Relaxed structures: SiC

Biaxial strain was applied to SiC in the (11-20) plane. Positive strain is tensile. The atoms and the rest of the lattice relaxed, so that the only stress is the imposed one.

SiC (R3m), -1% biaxial strain in the (11-20) plane, relaxed in PBEsol:
{"group": "Cm", "cell": {"a": 5.279, "b": 3.09, "c": 27.477, "beta": 93.67}, "sites": [["C", "2a", 0.0224, 0, 0.0683], ["C", "2a", 0.0341, 0.5, 0.6141], ["C", "2a", 0.0834, 0, 0.2502], ["C", "2a", 0.1329, 0.5, 0.8868], ["C", "2a", 0.1445, 0, 0.4321], ["C", "2a", 0.2172, 0.5, 0.1595], ["C", "2a", 0.2665, 0, 0.7956], ["C", "2a", 0.3276, 0, 0.9775], ["C", "2a", 0.3393, 0.5, 0.5229], ["C", "2a", 0.4003, 0.5, 0.7048], ["C", "2a", 0.4498, 0, 0.3413], ["Si", "2a", 0.0004, 0, 0], ["Si", "2a", 0.0122, 0.5, 0.5455], ["Si", "2a", 0.0594, 0, 0.1819], ["Si", "2a", 0.1088, 0.5, 0.8182], ["Si", "2a", 0.1226, 0, 0.3638], ["Si", "2a", 0.1953, 0.5, 0.091], ["Si", "2a", 0.2425, 0, 0.7273], ["Si", "2a", 0.3057, 0, 0.9092], ["Si", "2a", 0.3174, 0.5, 0.4546], ["Si", "2a", 0.3764, 0.5, 0.6365], ["Si", "2a", 0.4257, 0, 0.2728]]}

SiC (R3m), -1% biaxial strain in the (11-20) plane, relaxed in r2SCAN:
{"group": "Cm", "cell": {"a": 5.279, "b": 3.088, "c": 27.477, "beta": 93.67}, "sites": [["C", "2a", 0.0224, 0, 0.0683], ["C", "2a", 0.0345, 0.5, 0.614], ["C", "2a", 0.0834, 0, 0.2501], ["C", "2a", 0.1326, 0.5, 0.8867], ["C", "2a", 0.1445, 0, 0.4321], ["C", "2a", 0.2174, 0.5, 0.1595], ["C", "2a", 0.2664, 0, 0.7956], ["C", "2a", 0.3274, 0, 0.9775], ["C", "2a", 0.3394, 0.5, 0.5229], ["C", "2a", 0.4004, 0.5, 0.7048], ["C", "2a", 0.4496, 0, 0.3413], ["Si", "2a", 0.0004, 0, 0], ["Si", "2a", 0.0125, 0.5, 0.5456], ["Si", "2a", 0.0595, 0, 0.1819], ["Si", "2a", 0.1085, 0.5, 0.8183], ["Si", "2a", 0.1225, 0, 0.3638], ["Si", "2a", 0.1955, 0.5, 0.091], ["Si", "2a", 0.2425, 0, 0.7273], ["Si", "2a", 0.3055, 0, 0.9092], ["Si", "2a", 0.3175, 0.5, 0.4546], ["Si", "2a", 0.3765, 0.5, 0.6365], ["Si", "2a", 0.4256, 0, 0.2729]]}

SiC (R3m), -0.5% biaxial strain in the (11-20) plane, relaxed in PBEsol:
{"group": "Cm", "cell": {"a": 5.306, "b": 3.084, "c": 27.615, "beta": 93.67}, "sites": [["C", "2a", 0.0226, 0, 0.0683], ["C", "2a", 0.0361, 0.5, 0.614], ["C", "2a", 0.0834, 0, 0.2501], ["C", "2a", 0.1308, 0.5, 0.8867], ["C", "2a", 0.1443, 0, 0.432], ["C", "2a", 0.2186, 0.5, 0.1594], ["C", "2a", 0.2658, 0, 0.7956], ["C", "2a", 0.3267, 0, 0.9775], ["C", "2a", 0.3402, 0.5, 0.5229], ["C", "2a", 0.401, 0.5, 0.7047], ["C", "2a", 0.4484, 0, 0.3413], ["Si", "2a", 0.0002, 0, 0], ["Si", "2a", 0.0138, 0.5, 0.5456], ["Si", "2a", 0.0601, 0, 0.1819], ["Si", "2a", 0.1074, 0.5, 0.8183], ["Si", "2a", 0.1219, 0, 0.3638], ["Si", "2a", 0.1962, 0.5, 0.091], ["Si", "2a", 0.2425, 0, 0.7273], ["Si", "2a", 0.3043, 0, 0.9092], ["Si", "2a", 0.3178, 0.5, 0.4546], ["Si", "2a", 0.3777, 0.5, 0.6365], ["Si", "2a", 0.425, 0, 0.2729]]}

SiC (R3m), -0.5% biaxial strain in the (11-20) plane, relaxed in r2SCAN:
{"group": "Cm", "cell": {"a": 5.305, "b": 3.083, "c": 27.616, "beta": 93.67}, "sites": [["C", "2a", 0.0226, 0, 0.0682], ["C", "2a", 0.0363, 0.5, 0.614], ["C", "2a", 0.0834, 0, 0.2501], ["C", "2a", 0.1306, 0.5, 0.8867], ["C", "2a", 0.1442, 0, 0.432], ["C", "2a", 0.2187, 0.5, 0.1594], ["C", "2a", 0.2658, 0, 0.7955], ["C", "2a", 0.3266, 0, 0.9774], ["C", "2a", 0.3402, 0.5, 0.5228], ["C", "2a", 0.401, 0.5, 0.7047], ["C", "2a", 0.4483, 0, 0.3413], ["Si", "2a", 0.0002, 0, 0], ["Si", "2a", 0.0139, 0.5, 0.5456], ["Si", "2a", 0.0601, 0, 0.1819], ["Si", "2a", 0.1073, 0.5, 0.8183], ["Si", "2a", 0.1219, 0, 0.3638], ["Si", "2a", 0.1963, 0.5, 0.091], ["Si", "2a", 0.2425, 0, 0.7273], ["Si", "2a", 0.3042, 0, 0.9092], ["Si", "2a", 0.3179, 0.5, 0.4546], ["Si", "2a", 0.3777, 0.5, 0.6365], ["Si", "2a", 0.4249, 0, 0.2729]]}

SiC (R3m), +0.5% biaxial strain in the (11-20) plane, relaxed in PBEsol:
{"group": "Cm", "cell": {"a": 5.359, "b": 3.074, "c": 27.893, "beta": 93.67}, "sites": [["C", "2a", 0.0541, 0.5, 0.6588], ["C", "2a", 0.0979, 0, 0.2953], ["C", "2a", 0.1584, 0, 0.4772], ["C", "2a", 0.175, 0.5, 0.0226], ["C", "2a", 0.2354, 0.5, 0.2045], ["C", "2a", 0.2791, 0, 0.8406], ["C", "2a", 0.3562, 0.5, 0.568], ["C", "2a", 0.3729, 0, 0.1133], ["C", "2a", 0.4166, 0.5, 0.7499], ["C", "2a", 0.4603, 0, 0.3861], ["C", "2a", 0.4771, 0.5, 0.9318], ["Si", "2a", 0.0002, 0, 0.9999], ["Si", "2a", 0.0763, 0.5, 0.7271], ["Si", "2a", 0.1201, 0, 0.3634], ["Si", "2a", 0.1814, 0, 0.5453], ["Si", "2a", 0.198, 0.5, 0.0907], ["Si", "2a", 0.2576, 0.5, 0.2726], ["Si", "2a", 0.3023, 0, 0.909], ["Si", "2a", 0.3793, 0.5, 0.6361], ["Si", "2a", 0.3951, 0, 0.1817], ["Si", "2a", 0.4388, 0.5, 0.818], ["Si", "2a", 0.4835, 0, 0.4544]]}

SiC (R3m), +0.5% biaxial strain in the (11-20) plane, relaxed in r2SCAN:
{"group": "Cm", "cell": {"a": 5.358, "b": 3.074, "c": 27.894, "beta": 93.67}, "sites": [["C", "2a", 0.0229, 0, 0.0682], ["C", "2a", 0.0395, 0.5, 0.614], ["C", "2a", 0.0833, 0, 0.2501], ["C", "2a", 0.1273, 0.5, 0.8867], ["C", "2a", 0.1438, 0, 0.432], ["C", "2a", 0.2208, 0.5, 0.1594], ["C", "2a", 0.2646, 0, 0.7955], ["C", "2a", 0.3251, 0, 0.9774], ["C", "2a", 0.3416, 0.5, 0.5228], ["C", "2a", 0.4021, 0.5, 0.7047], ["C", "2a", 0.446, 0, 0.3412], ["Si", "2a", 0.0164, 0.5, 0.5456], ["Si", "2a", 0.0611, 0, 0.182], ["Si", "2a", 0.1051, 0.5, 0.8183], ["Si", "2a", 0.1207, 0, 0.3639], ["Si", "2a", 0.1977, 0.5, 0.091], ["Si", "2a", 0.2424, 0, 0.7274], ["Si", "2a", 0.302, 0, 0.9093], ["Si", "2a", 0.3185, 0.5, 0.4547], ["Si", "2a", 0.3798, 0.5, 0.6366], ["Si", "2a", 0.4238, 0, 0.2729], ["Si", "2a", 0.4998, 0.5, 0.0001]]}

SiC (R3m), +1% biaxial strain in the (11-20) plane, relaxed in PBEsol:
{"group": "Cm", "cell": {"a": 5.386, "b": 3.069, "c": 28.032, "beta": 93.67}, "sites": [["C", "2a", 0.023, 0, 0.0682], ["C", "2a", 0.0412, 0.5, 0.6139], ["C", "2a", 0.0834, 0, 0.25], ["C", "2a", 0.1256, 0.5, 0.8866], ["C", "2a", 0.1435, 0, 0.432], ["C", "2a", 0.222, 0.5, 0.1593], ["C", "2a", 0.2641, 0, 0.7955], ["C", "2a", 0.3243, 0, 0.9774], ["C", "2a", 0.3423, 0.5, 0.5228], ["C", "2a", 0.4026, 0.5, 0.7047], ["C", "2a", 0.4448, 0, 0.3412], ["Si", "2a", 0.0177, 0.5, 0.5456], ["Si", "2a", 0.0616, 0, 0.182], ["Si", "2a", 0.1039, 0.5, 0.8184], ["Si", "2a", 0.1202, 0, 0.3639], ["Si", "2a", 0.1984, 0.5, 0.0911], ["Si", "2a", 0.2424, 0, 0.7274], ["Si", "2a", 0.3009, 0, 0.9093], ["Si", "2a", 0.3189, 0.5, 0.4547], ["Si", "2a", 0.3809, 0.5, 0.6366], ["Si", "2a", 0.4232, 0, 0.2729], ["Si", "2a", 0.4996, 0.5, 0.0001]]}

SiC (R3m), +1% biaxial strain in the (11-20) plane, relaxed in r2SCAN:
{"group": "Cm", "cell": {"a": 5.385, "b": 3.07, "c": 28.032, "beta": 93.67}, "sites": [["C", "2a", 0.023, 0, 0.0682], ["C", "2a", 0.0409, 0.5, 0.6139], ["C", "2a", 0.0833, 0, 0.25], ["C", "2a", 0.1259, 0.5, 0.8866], ["C", "2a", 0.1436, 0, 0.432], ["C", "2a", 0.2218, 0.5, 0.1593], ["C", "2a", 0.2642, 0, 0.7955], ["C", "2a", 0.3244, 0, 0.9774], ["C", "2a", 0.3422, 0.5, 0.5228], ["C", "2a", 0.4025, 0.5, 0.7047], ["C", "2a", 0.445, 0, 0.3412], ["Si", "2a", 0.0174, 0.5, 0.5456], ["Si", "2a", 0.0616, 0, 0.182], ["Si", "2a", 0.1041, 0.5, 0.8183], ["Si", "2a", 0.1203, 0, 0.3639], ["Si", "2a", 0.1983, 0.5, 0.091], ["Si", "2a", 0.2424, 0, 0.7274], ["Si", "2a", 0.3011, 0, 0.9093], ["Si", "2a", 0.3188, 0.5, 0.4547], ["Si", "2a", 0.3808, 0.5, 0.6366], ["Si", "2a", 0.4233, 0, 0.2729], ["Si", "2a", 0.4996, 0.5, 0.0001]]}

SiC (R3m), +1% biaxial strain in the (11-20) plane, other dimensions held, relaxed in PBEsol:
{"group": "Cm", "cell": {"a": 5.386, "b": 3.079, "c": 28.032, "beta": 93.67}, "sites": [["C", "2a", 0.0546, 0.5, 0.6588], ["C", "2a", 0.0976, 0, 0.2953], ["C", "2a", 0.1581, 0, 0.4772], ["C", "2a", 0.1753, 0.5, 0.0226], ["C", "2a", 0.2356, 0.5, 0.2045], ["C", "2a", 0.2786, 0, 0.8407], ["C", "2a", 0.3563, 0.5, 0.568], ["C", "2a", 0.3736, 0, 0.1134], ["C", "2a", 0.4166, 0.5, 0.7499], ["C", "2a", 0.4596, 0, 0.3861], ["C", "2a", 0.4771, 0.5, 0.9318], ["Si", "2a", 0.0003, 0, 0.9999], ["Si", "2a", 0.0766, 0.5, 0.7271], ["Si", "2a", 0.1196, 0, 0.3634], ["Si", "2a", 0.1813, 0, 0.5453], ["Si", "2a", 0.1985, 0.5, 0.0907], ["Si", "2a", 0.2576, 0.5, 0.2726], ["Si", "2a", 0.3019, 0, 0.909], ["Si", "2a", 0.3795, 0.5, 0.6361], ["Si", "2a", 0.3955, 0, 0.1817], ["Si", "2a", 0.4386, 0.5, 0.818], ["Si", "2a", 0.483, 0, 0.4544]]}

SiC (R3m), +1% biaxial strain in the (11-20) plane, other dimensions held, relaxed in r2SCAN:
{"group": "Cm", "cell": {"a": 5.385, "b": 3.078, "c": 28.032, "beta": 93.67}, "sites": [["C", "2a", 0.0229, 0, 0.0682], ["C", "2a", 0.0403, 0.5, 0.6139], ["C", "2a", 0.0833, 0, 0.2501], ["C", "2a", 0.1265, 0.5, 0.8866], ["C", "2a", 0.1437, 0, 0.432], ["C", "2a", 0.2213, 0.5, 0.1594], ["C", "2a", 0.2644, 0, 0.7955], ["C", "2a", 0.3247, 0, 0.9774], ["C", "2a", 0.3419, 0.5, 0.5228], ["C", "2a", 0.4023, 0.5, 0.7047], ["C", "2a", 0.4455, 0, 0.3412], ["Si", "2a", 0.0169, 0.5, 0.5456], ["Si", "2a", 0.0614, 0, 0.182], ["Si", "2a", 0.1046, 0.5, 0.8183], ["Si", "2a", 0.1205, 0, 0.3639], ["Si", "2a", 0.198, 0.5, 0.091], ["Si", "2a", 0.2424, 0, 0.7274], ["Si", "2a", 0.3015, 0, 0.9093], ["Si", "2a", 0.3187, 0.5, 0.4547], ["Si", "2a", 0.3803, 0.5, 0.6366], ["Si", "2a", 0.4235, 0, 0.2729], ["Si", "2a", 0.4997, 0.5, 0.0001]]}
